Crystal record: InSnBr3 (Pnma)

InSnBr3 was derived from InCrBr3 (P21/c) by replacing Cr by Sn.

Structure relaxed by PBEsol in the program VASP. Also run on that structure: the hybrid HSE06 (VASP).

Computing times, on virtual CPUs of a shared server
Method | k-points | One run
PBEsol (VASP) | 5×1×2 | 4.3 min on 4 CPUs
HSE06 (VASP) | 3×1×1 | 4.8 min on 4 CPUs
One run is the wall time to compute the 20-atom cell from scratch, at fixed geometry with those k-points, plus any analysis of its bands, orbitals and charges, which differs between methods.

The HSE06 k-mesh misses a band edge, which was reached by a step of 0.65 eV along the PBEsol bands. The formation energy's elemental references include the Br2 molecule.

The crystal is orthorhombic (Pnma). Its primitive cell in fractional coordinates:
a, b, c = 4.375, 15.795, 9.144 Å; α, β, γ = 90°, 90°, 90°
Sn 0.25 0.9436 0.6645
Sn 0.75 0.4436 0.8355
Sn 0.75 0.0564 0.3355
Sn 0.25 0.5564 0.1645
Br 0.25 0.7058 0.3217
Br 0.75 0.2058 0.1783
Br 0.75 0.2942 0.6783
Br 0.25 0.7942 0.8217
Br 0.25 0.3702 0.0215
Br 0.75 0.8702 0.4785
Br 0.75 0.6298 0.9785
Br 0.25 0.1298 0.5215
Br 0.75 0.4869 0.3424
Br 0.25 0.9869 0.1576
Br 0.25 0.5131 0.6576
Br 0.75 0.0131 0.8424
In 0.75 0.674 0.5786
In 0.25 0.174 0.9214
In 0.25 0.326 0.4214
In 0.75 0.826 0.0786

Property | PBEsol | HSE06
Band gap (eV) | 1.70 | 2.49
Formation energy (eV/atom) | −0.824 | n/a
Volume per atom (Å³) | 31.60 | n/a
Harmonic-mean electron mass (m_e) | 0.319 | n/a
Harmonic-mean hole mass (m_e) | 0.71 | n/a

In PBEsol the gap is indirect; the valence edge is mainly Br p and Sn s. The machine-learned potential PET-OMat-S has no result, as it relaxes the crystal to another structure.